Relaxed structures: NbRh

Shear strain was applied to NbRh between [100] and [001]. The strain is the decrease of the right angle between them, in hundredths of a radian. Only the atoms relaxed in the strained cells.

NbRh (P4/mmm), relaxed in SCAN+rVV10 (VASP):
{"group": "P4/mmm", "cell": {"a": 2.83, "c": 3.841}, "sites": [["Nb", "1a", 0, 0, 0], ["Rh", "1d", 0.5, 0.5, 0.5]]}

NbRh (P4/mmm), relaxed in SCAN (GPAW):
{"group": "P4/mmm", "cell": {"a": 2.843, "c": 3.843}, "sites": [["Nb", "1a", 0, 0, 0], ["Rh", "1d", 0.5, 0.5, 0.5]]}

NbRh (P4/mmm), relaxed in vdW-DF-cx (SIESTA):
{"group": "P4/mmm", "cell": {"a": 2.839, "c": 3.837}, "sites": [["Nb", "1a", 0, 0, 0], ["Rh", "1d", 0.5, 0.5, 0.5]]}

NbRh (P4/mmm), +1.2% shear strain between [100] and [001], relaxed in r2SCAN (our DFT code):
{"group": "P2/m", "cell": {"a": 2.85, "b": 2.85, "c": 3.85, "beta": 90.69}, "sites": [["Nb", "1a", 0, 0, 0], ["Rh", "1h", 0.5, 0.5, 0.5]]}

NbRh (P4/mmm), +1.2% shear strain between [100] and [001], relaxed in PBEsol (our DFT code):
{"group": "P2/m", "cell": {"a": 2.83, "b": 2.83, "c": 3.829, "beta": 90.69}, "sites": [["Nb", "1a", 0, 0, 0], ["Rh", "1h", 0.5, 0.5, 0.5]]}

NbRh (P4/mmm), +1.2% shear strain between [100] and [001], relaxed in SCAN+rVV10 (VASP):
{"group": "P2/m", "cell": {"a": 2.83, "b": 2.83, "c": 3.841, "beta": 90.69}, "sites": [["Nb", "1a", 0, 0, 0], ["Rh", "1h", 0.5, 0.5, 0.5]]}

NbRh (P4/mmm), +1.2% shear strain between [100] and [001], relaxed in SCAN (GPAW):
{"group": "P2/m", "cell": {"a": 2.843, "b": 2.843, "c": 3.843, "beta": 90.69}, "sites": [["Nb", "1a", 0, 0, 0], ["Rh", "1h", 0.5, 0.5, 0.5]]}

NbRh (P4/mmm), +1.2% shear strain between [100] and [001], relaxed in HSE06 (our DFT code):
{"group": "P2/m", "cell": {"a": 2.833, "b": 2.833, "c": 3.836, "beta": 90.69}, "sites": [["Nb", "1a", 0, 0, 0], ["Rh", "1h", 0.5, 0.5, 0.5]]}

NbRh (P4/mmm), +1.2% shear strain between [100] and [001], relaxed in HISS (our DFT code):
{"group": "P2/m", "cell": {"a": 2.833, "b": 2.833, "c": 3.818, "beta": 90.69}, "sites": [["Nb", "1a", 0, 0, 0], ["Rh", "1h", 0.5, 0.5, 0.5]]}

NbRh (P4/mmm), +1.2% shear strain between [100] and [001], relaxed in vdW-DF-cx (SIESTA):
{"group": "P2/m", "cell": {"a": 2.839, "b": 2.839, "c": 3.837, "beta": 90.69}, "sites": [["Nb", "1a", 0, 0, 0], ["Rh", "1h", 0.5, 0.5, 0.5]]}

NbRh (P4/mmm), +2.4% shear strain between [100] and [001], relaxed in r2SCAN (our DFT code):
{"group": "P2/m", "cell": {"a": 2.85, "b": 2.85, "c": 3.851, "beta": 91.38}, "sites": [["Nb", "1a", 0, 0, 0], ["Rh", "1h", 0.5, 0.5, 0.5]]}

NbRh (P4/mmm), +2.4% shear strain between [100] and [001], relaxed in PBEsol (our DFT code):
{"group": "P2/m", "cell": {"a": 2.83, "b": 2.83, "c": 3.829, "beta": 91.38}, "sites": [["Nb", "1a", 0, 0, 0], ["Rh", "1h", 0.5, 0.5, 0.5]]}

NbRh (P4/mmm), +2.4% shear strain between [100] and [001], relaxed in SCAN+rVV10 (VASP):
{"group": "P2/m", "cell": {"a": 2.831, "b": 2.83, "c": 3.841, "beta": 91.38}, "sites": [["Nb", "1a", 0, 0, 0], ["Rh", "1h", 0.5, 0.5, 0.5]]}

NbRh (P4/mmm), +2.4% shear strain between [100] and [001], relaxed in SCAN (GPAW):
{"group": "P2/m", "cell": {"a": 2.843, "b": 2.843, "c": 3.843, "beta": 91.38}, "sites": [["Nb", "1a", 0, 0, 0], ["Rh", "1h", 0.5, 0.5, 0.5]]}

NbRh (P4/mmm), +2.4% shear strain between [100] and [001], relaxed in HSE06 (our DFT code):
{"group": "P2/m", "cell": {"a": 2.833, "b": 2.833, "c": 3.836, "beta": 91.38}, "sites": [["Nb", "1a", 0, 0, 0], ["Rh", "1h", 0.5, 0.5, 0.5]]}

NbRh (P4/mmm), +2.4% shear strain between [100] and [001], relaxed in HISS (our DFT code):
{"group": "P2/m", "cell": {"a": 2.833, "b": 2.833, "c": 3.818, "beta": 91.38}, "sites": [["Nb", "1a", 0, 0, 0], ["Rh", "1h", 0.5, 0.5, 0.5]]}

NbRh (P4/mmm), +2.4% shear strain between [100] and [001], relaxed in vdW-DF-cx (SIESTA):
{"group": "P2/m", "cell": {"a": 2.839, "b": 2.839, "c": 3.837, "beta": 91.38}, "sites": [["Nb", "1a", 0, 0, 0], ["Rh", "1h", 0.5, 0.5, 0.5]]}

NbRh (P4/mmm), +3.6% shear strain between [100] and [001], relaxed in r2SCAN (our DFT code):
{"group": "P2/m", "cell": {"a": 2.85, "b": 2.85, "c": 3.851, "beta": 92.06}, "sites": [["Nb", "1a", 0, 0, 0], ["Rh", "1h", 0.5, 0.5, 0.5]]}

NbRh (P4/mmm), +3.6% shear strain between [100] and [001], relaxed in PBEsol (our DFT code):
{"group": "P2/m", "cell": {"a": 2.831, "b": 2.83, "c": 3.829, "beta": 92.06}, "sites": [["Nb", "1a", 0, 0, 0], ["Rh", "1h", 0.5, 0.5, 0.5]]}

NbRh (P4/mmm), +3.6% shear strain between [100] and [001], relaxed in optB88-vdW (VASP):
{"group": "P2/m", "cell": {"a": 2.862, "b": 2.862, "c": 3.868, "beta": 92.06}, "sites": [["Nb", "1a", 0, 0, 0], ["Rh", "1h", 0.5, 0.5, 0.5]]}

NbRh (P4/mmm), +3.6% shear strain between [100] and [001], relaxed in SCAN+rVV10 (VASP):
{"group": "P2/m", "cell": {"a": 2.831, "b": 2.83, "c": 3.841, "beta": 92.06}, "sites": [["Nb", "1a", 0, 0, 0], ["Rh", "1h", 0.5, 0.5, 0.5]]}

NbRh (P4/mmm), +3.6% shear strain between [100] and [001], relaxed in SCAN (GPAW):
{"group": "P2/m", "cell": {"a": 2.843, "b": 2.843, "c": 3.843, "beta": 92.06}, "sites": [["Nb", "1a", 0, 0, 0], ["Rh", "1h", 0.5, 0.5, 0.5]]}

NbRh (P4/mmm), +3.6% shear strain between [100] and [001], relaxed in HSE06 (our DFT code):
{"group": "P2/m", "cell": {"a": 2.833, "b": 2.833, "c": 3.837, "beta": 92.06}, "sites": [["Nb", "1a", 0, 0, 0], ["Rh", "1h", 0.5, 0.5, 0.5]]}

NbRh (P4/mmm), +3.6% shear strain between [100] and [001], relaxed in HISS (our DFT code):
{"group": "P2/m", "cell": {"a": 2.833, "b": 2.833, "c": 3.818, "beta": 92.06}, "sites": [["Nb", "1a", 0, 0, 0], ["Rh", "1h", 0.5, 0.5, 0.5]]}

NbRh (P4/mmm), +3.6% shear strain between [100] and [001], relaxed in vdW-DF-cx (SIESTA):
{"group": "P2/m", "cell": {"a": 2.84, "b": 2.839, "c": 3.837, "beta": 92.06}, "sites": [["Nb", "1a", 0, 0, 0], ["Rh", "1h", 0.5, 0.5, 0.5]]}
